Crystal record: Zr10Cr3Ge (Ama2)

The starting structure is that of Hf10Mo3Si (P63/mmc), with Mo replaced by Cr, Hf replaced by Zr, and Si replaced by Ge.

VASP relaxed the atoms and the lattice in PBE, with PBE PAW potentials (Cr_pv, Ge_d, Zr_sv), a 520 eV cutoff, Gaussian smearing of 0.1 eV and 4×4×3 k-points along the computed cell's own vectors. The spins are collinear and spin–orbit coupling is left out, so no moment has an orbital part. An atom's moment is the part within a sphere round it, so the atoms' moments needn't add up to the cell's. In a test, such moments on V to Ni lay typically 0.2 to 0.4 μB from measured ordered moments. In a test, a search of spin orders like the one below ended with antiparallel spins for three in four known antiferromagnets, and with parallel ones for seven in eight ferromagnets.

Computing times, on virtual CPUs of a shared Intel Xeon server
Method | k-points | Work | Runs | Total CPU time
PBE (VASP) | 4×4×3 | 1 cell of 28 atoms, relaxed | 10 | 28 h
A total includes any relaxation, mostly from another method's geometry, and further runs for band edges, spin states, other properties or references, whose cells and meshes can differ.

The relaxed crystal lies within 0.1 Å of the higher symmetry P63/mmc. In a test of crystals so near a higher symmetry, about one in twenty had stopped over 1 meV per atom short of its minimum. The PBE formation energy is against the pure elements, each relaxed by the same method, and has no fitted corrections. In a test on known compounds, such values lay typically 0.05 eV per atom from measured enthalpies, and over 0.18 in one case of ten. It doesn't show whether the crystal is stable against other compounds.

Net spin moment of the 28-atom cell: PBE gives 0.00 μB
Formation energy: PBE gives −0.015 eV/atom
Volume: PBE gives 20.57 Å³ per atom

In PBE the state given has antiparallel spins that cancel, and no gap or one of under 0.1 eV. Its spins started with sizes of 3 μB on Cr. The crystal was first relaxed from a start with parallel spins, and two other patterns of signs were then tried at that geometry. The lower lay 11 meV per atom of Cr below the first state, so it was relaxed in its turn and is the one given. The first had no atom with a moment of 0.1 μB or more, with a net moment of 0.00 μB for this cell. An order that wasn't tried may lie lower. The relaxation kept the symmetry of the atoms and their starting spins. Any distortions of under 0.02 Å were then averaged out. The crystal started in the space group P63/mmc and ended in Ama2. That change may belong to this one state at 0 K, and need not be seen in a sample.

The crystal is orthorhombic (Ama2). Its 28-atom cell in JSON:
{"lattice_angstrom": [[8.7417, -0.0011, 0.0], [-4.3718, 7.5722, 0.0], [0.0, 0.0, 8.7009]], "species": ["Cr", "Cr", "Cr", "Cr", "Cr", "Cr", "Ge", "Ge", "Zr", "Zr", "Zr", "Zr", "Zr", "Zr", "Zr", "Zr", "Zr", "Zr", "Zr", "Zr", "Zr", "Zr", "Zr", "Zr", "Zr", "Zr", "Zr", "Zr"], "fractional": [[0.1155, 0.2293, 0.75], [0.7733, 0.8849, 0.75], [0.1144, 0.8872, 0.75], [0.8856, 0.7727, 0.25], [0.2267, 0.1116, 0.25], [0.8845, 0.1137, 0.25], [0.6672, 0.3338, 0.75], [0.3328, 0.6665, 0.25], [0.801, 0.6025, 0.9582], [0.3969, 0.1983, 0.9569], [0.8018, 0.1985, 0.9579], [0.1982, 0.3967, 0.0421], [0.6031, 0.8014, 0.0431], [0.199, 0.8015, 0.0418], [0.1982, 0.3967, 0.4579], [0.6031, 0.8014, 0.4569], [0.199, 0.8015, 0.4582], [0.801, 0.6025, 0.5418], [0.3969, 0.1983, 0.5431], [0.8018, 0.1985, 0.5421], [0.4626, 0.9239, 0.75], [0.077, 0.5386, 0.75], [0.4615, 0.5386, 0.75], [0.5385, 0.0771, 0.25], [0.923, 0.4616, 0.25], [0.5374, 0.4614, 0.25], [0.0, 0.0005, 0.0], [0.0, 0.0005, 0.5]]}

Spin moments in μB, in the same order of atoms:
PBE: 1.38 1.60 −1.78 1.78 −1.60 −1.37 0.00 0.00 −0.10 0.11 −0.02 0.02 −0.11 0.10 0.02 −0.11 0.10 −0.10 0.11 −0.02 0.01 0.03 −0.13 0.13 −0.03 −0.01 0.00 0.00